Relaxed structures: GeSiO4

Biaxial strain was applied to GeSiO4 in the (001) plane. Positive strain is tensile. The atoms and the rest of the lattice relaxed, so that the only stress is the imposed one.

GeSiO4 (P-421m), relaxed in SCAN (VASP):
{"group": "P-42_1m", "cell": {"a": 4.294, "c": 5.571}, "sites": [["Ge", "2c", 0, 0.5, 0.6293], ["O", "4e", 0.1892, 0.3108, 0.3624], ["O", "4e", 0.1986, 0.3014, 0.8874], ["Si", "2c", 0, 0.5, 0.1203]]}

GeSiO4 (P-421m), -0.8% biaxial strain in the (001) plane, relaxed in r2SCAN (VASP):
{"group": "P-42_1m", "cell": {"a": 4.261, "c": 5.586}, "sites": [["Ge", "2c", 0, 0.5, 0.6292], ["O", "4e", 0.19, 0.31, 0.3634], ["O", "4e", 0.1991, 0.3009, 0.8865], ["Si", "2c", 0, 0.5, 0.1206]]}

GeSiO4 (P-421m), -0.8% biaxial strain in the (001) plane, relaxed in PBEsol (GPAW):
{"group": "P-42_1m", "cell": {"a": 4.284, "c": 5.623}, "sites": [["Ge", "2c", 0, 0.5, 0.6291], ["O", "4e", 0.1898, 0.3102, 0.3635], ["O", "4e", 0.1989, 0.3011, 0.8864], ["Si", "2c", 0, 0.5, 0.1205]]}

GeSiO4 (P-421m), -0.8% biaxial strain in the (001) plane, relaxed in SCAN (VASP):
{"group": "P-42_1m", "cell": {"a": 4.259, "c": 5.598}, "sites": [["Ge", "2c", 0, 0.5, 0.6294], ["O", "4e", 0.1896, 0.3104, 0.3625], ["O", "4e", 0.1994, 0.3006, 0.8873], ["Si", "2c", 0, 0.5, 0.1201]]}

GeSiO4 (P-421m), +0.8% biaxial strain in the (001) plane, relaxed in r2SCAN (VASP):
{"group": "P-42_1m", "cell": {"a": 4.33, "c": 5.537}, "sites": [["Ge", "2c", 0, 0.5, 0.629], ["O", "4e", 0.189, 0.311, 0.3634], ["O", "4e", 0.1973, 0.3027, 0.8866], ["Si", "2c", 0, 0.5, 0.1209]]}

GeSiO4 (P-421m), +0.8% biaxial strain in the (001) plane, relaxed in PBEsol (GPAW):
{"group": "P-42_1m", "cell": {"a": 4.353, "c": 5.571}, "sites": [["Ge", "2c", 0, 0.5, 0.6288], ["O", "4e", 0.189, 0.311, 0.3634], ["O", "4e", 0.1973, 0.3027, 0.8865], ["Si", "2c", 0, 0.5, 0.1208]]}

GeSiO4 (P-421m), +0.8% biaxial strain in the (001) plane, relaxed in SCAN (VASP):
{"group": "P-42_1m", "cell": {"a": 4.328, "c": 5.548}, "sites": [["Ge", "2c", 0, 0.5, 0.6291], ["O", "4e", 0.1887, 0.3113, 0.3624], ["O", "4e", 0.1976, 0.3024, 0.8874], ["Si", "2c", 0, 0.5, 0.1205]]}

GeSiO4 (P-421m), +1.6% biaxial strain in the (001) plane, relaxed in r2SCAN (VASP):
{"group": "P-42_1m", "cell": {"a": 4.364, "c": 5.514}, "sites": [["Ge", "2c", 0, 0.5, 0.6289], ["O", "4e", 0.1883, 0.3117, 0.3633], ["O", "4e", 0.1963, 0.3037, 0.8866], ["Si", "2c", 0, 0.5, 0.121]]}

GeSiO4 (P-421m), +1.6% biaxial strain in the (001) plane, relaxed in PBEsol (GPAW):
{"group": "P-42_1m", "cell": {"a": 4.388, "c": 5.548}, "sites": [["Ge", "2c", 0, 0.5, 0.6287], ["O", "4e", 0.1884, 0.3116, 0.3633], ["O", "4e", 0.1963, 0.3037, 0.8866], ["Si", "2c", 0, 0.5, 0.121]]}

GeSiO4 (P-421m), +1.6% biaxial strain in the (001) plane, relaxed in SCAN (VASP):
{"group": "P-42_1m", "cell": {"a": 4.362, "c": 5.525}, "sites": [["Ge", "2c", 0, 0.5, 0.629], ["O", "4e", 0.1881, 0.3119, 0.3623], ["O", "4e", 0.1966, 0.3034, 0.8875], ["Si", "2c", 0, 0.5, 0.1207]]}

GeSiO4 (P-421m), +1.6% biaxial strain in the (001) plane, other dimensions held, relaxed in r2SCAN (VASP):
{"group": "P-42_1m", "cell": {"a": 4.364, "c": 5.561}, "sites": [["Ge", "2c", 0, 0.5, 0.6289], ["O", "4e", 0.1882, 0.3118, 0.3633], ["O", "4e", 0.1962, 0.3038, 0.8866], ["Si", "2c", 0, 0.5, 0.1209]]}

GeSiO4 (P-421m), +1.6% biaxial strain in the (001) plane, other dimensions held, relaxed in PBEsol (GPAW):
{"group": "P-42_1m", "cell": {"a": 4.388, "c": 5.596}, "sites": [["Ge", "2c", 0, 0.5, 0.6288], ["O", "4e", 0.1883, 0.3117, 0.3633], ["O", "4e", 0.1962, 0.3038, 0.8866], ["Si", "2c", 0, 0.5, 0.1209]]}

GeSiO4 (P-421m), +1.6% biaxial strain in the (001) plane, other dimensions held, relaxed in SCAN (VASP):
{"group": "P-42_1m", "cell": {"a": 4.362, "c": 5.57}, "sites": [["Ge", "2c", 0, 0.5, 0.6291], ["O", "4e", 0.188, 0.312, 0.3624], ["O", "4e", 0.1965, 0.3035, 0.8875], ["Si", "2c", 0, 0.5, 0.1205]]}
